Triclinic Ni2BrCl3 from first principles

This crystal was modelled from PdCl2 (P21/c) by replacing Pd by Ni, then replacing 25% of the Cl by Br in an ordered pattern, then rearranging the Br and Cl atoms into a pattern of space group P-1.

The geometry is from r2SCAN+rVV10 (our DFT code, 500 eV cutoff) under symmetry constraints. Single-point runs followed with the hybrid HSE06 (VASP) and r2SCAN (our DFT code). Values from rVV10 (our DFT code) follow a separate relaxation.

Computing times, on virtual CPUs of a shared AMD EPYC server
Method | k-points | One run
r2SCAN+rVV10 (our DFT code) | 5×4×4 | 1.9 min on 1 CPU
r2SCAN+rVV10 (VASP) | 5×4×4 | not given
rVV10 (our DFT code) | 5×4×4 | 78 s on 1 CPU
r2SCAN (our DFT code) | 5×4×4 | 78 s on 1 CPU
MS1 (VASP) | 5×4×4 | not given
B3LYP (our DFT code) | 3×3×3 | 67 s on 2 CPUs
HSE06 (VASP) | 3×3×3 | not given
PBEsol+DMFT (w2dynamics) | 6×6×6 | not given
One run is the wall time to compute the 12-atom cell from scratch, at fixed geometry with those k-points, plus any analysis of its bands, orbitals and charges, which differs between methods. DMFT's k-points and times are for primitive cells, which can have fewer atoms, and one run covers its bands and all the iterations of its loop.

The properties listed below are for a state with no moment on Ni. The formation energy's elemental references include the Br2 molecule.

The crystal is triclinic (P-1). Its primitive cell in fractional coordinates:
a, b, c = 6.633, 6.725, 7.107 Å; α, β, γ = 77.98°, 65.77°, 108.85°
Br 0.3658 0.1158 0.6779
Br 0.1293 0.3857 0.3256
Cl 0.852 0.6277 0.6828
Cl 0.643 0.8738 0.3206
Cl 0.802 0.0305 0.8269
Cl 0.3062 0.5339 0.8123
Cl 0.6931 0.471 0.1765
Cl 0.1888 0.9676 0.1911
Ni 0.992 0.9966 0.5095
Ni 0.5031 0.5049 0.494
Ni 0.5004 0.5065 0.9945
Ni 0.9946 0.995 0.009

Ni has 1 Br at 2.33 and 3 Cl at 2.19 to 2.20 Å.

Property | Method and value
Band gap (eV) | r2SCAN+rVV10 gives 0.29, HSE06 gives 2.43, rVV10 gives 0.00, r2SCAN gives 0.30
Formation energy (eV/atom) | r2SCAN+rVV10 gives −0.704, rVV10 gives −0.635
Volume per atom (Å³) | r2SCAN+rVV10 gives 20.95, rVV10 gives 21.59
Bulk modulus (GPa) | rVV10 gives 25
Harmonic-mean electron mass (m_e) | r2SCAN gives 1.094
Shear modulus (GPa) | rVV10 gives 10

Dynamical mean-field theory (PBEsol+DMFT in w2dynamics; U = 8.9 eV and J = 0.93 eV on Ni d; a static U of 3 eV on Br p and 4 eV on Cl p) describes the paramagnet at 600 K. Such results depend on U and J, and a gap is typically 0.6 eV off. The paramagnet is an insulator, whose states are 45% Ni d just below the gap and 85% just above. It has a gap of about 3.5 eV and unscreened d moments of up to 1.8 μB.

At 0 K, rVV10 finds no imaginary vibration at the zone centre.